MgAg2CrF7 (Imma)

The starting structure is that of Na2ZnAlF7 (Imma), with Al replaced by Cr, Na replaced by Ag, and Zn replaced by Mg.

VASP relaxed the atoms and the lattice in PBE+U, with PBE PAW potentials (F, Mg, Cr_pv, Ag), a 520 eV cutoff, Gaussian smearing of 0.05 eV, U = 3.7 eV on Cr d and 4×4×4 k-points along the computed cell's own vectors. r2SCAN was run once at that geometry, with no U, from the same starting spins. Its potential for Cr has the 3p shell in the core. The spins are collinear and spin–orbit coupling is left out, so no moment has an orbital part. An atom's moment is the part within a sphere round it, so the atoms' moments needn't add up to the cell's. In a test, such moments on V to Ni lay typically 0.2 to 0.4 μB from measured ordered moments. In a test, a search of spin orders like the one below ended with antiparallel spins for three in four known antiferromagnets, and with parallel ones for seven in eight ferromagnets.

Computing times, on virtual CPUs of a shared Intel Xeon server
Method | k-points | Work | Runs | Total CPU time
PBE+U (VASP) | 4×4×4 | 1 cell of 22 atoms, relaxed | 3 | 88 min
r2SCAN (VASP) | 4×4×4 | 1 cell of 22 atoms, fixed geometry | 1 | 2.1 h
A total includes any relaxation, mostly from another method's geometry, and further runs for band edges, spin states, other properties or references, whose cells and meshes can differ.

The PBE+U formation energy is against the pure elements, each relaxed by the same method but with no U on Cr. It includes the fitted corrections of Wang et al. (2021) that the Materials Project uses: −0.462 eV for each F and −1.999 eV for each Cr. In a test on known compounds, such values lay typically 0.05 eV per atom from measured enthalpies, and over 0.18 in one case of ten. It doesn't show whether the crystal is stable against other compounds.

The crystal is orthorhombic (Imma). Its 22-atom cell in POSCAR format:
MgAg2CrF7
1.0
-3.6963 5.2206 3.9203
3.6963 -5.2206 3.9203
3.6963 5.2206 -3.9203
F Mg Cr Ag
14 2 2 4
Direct
0.9595 0.3824 0.1935
0.6246 0.718 0.9065
0.3112 0.234 0.6935
0.6885 0.282 0.4065
0.6888 0.766 0.3065
0.3115 0.718 0.5935
0.9595 0.766 0.5772
0.0874 0.8374 0.25
0.9126 0.1626 0.75
0.0405 0.6176 0.8065
0.6888 0.3824 0.9228
0.0405 0.234 0.4228
0.3112 0.6176 0.0772
0.3754 0.282 0.0935
0 0 0.5
0 0.5 0
0.5 0.5 0
0 0.5 0.5
0 0 0
0.5 0.5 0.5
0.5 0 0
0.5 0 0.5

Spin moments in μB, in the same order of atoms:
PBE+U: 0.00 0.00 0.00 0.00 0.00 0.00 0.00 0.00 0.00 0.00 0.00 0.00 0.00 0.00 0.00 0.00 2.92 2.92 0.00 0.00 0.00 0.00
r2SCAN: 0.01 0.00 0.01 0.00 0.01 0.00 0.01 0.00 0.00 0.01 0.01 0.01 0.01 0.00 0.00 0.00 2.88 2.88 0.00 0.00 0.00 0.00

Net spin moment of the 22-atom cell: PBE+U gives 6.00 μB, r2SCAN gives 6.00 μB
Formation energy: PBE+U gives −2.628 eV/atom
Volume: PBE+U gives 13.75 Å³ per atom

In PBE+U the state given has parallel spins, and a gap at the computed k-points. Its spins started with sizes of 4 μB on Cr. The crystal was first relaxed from a start with parallel spins, and one other pattern of signs was then tried at that geometry. The first state is the one given. The other had antiparallel spins that cancel, and lay within 1 meV per atom of Cr of it, above or below. So small a difference leaves the true order open. The relaxation kept the symmetry of the atoms and their starting spins. Any distortions of under 0.02 Å were then averaged out.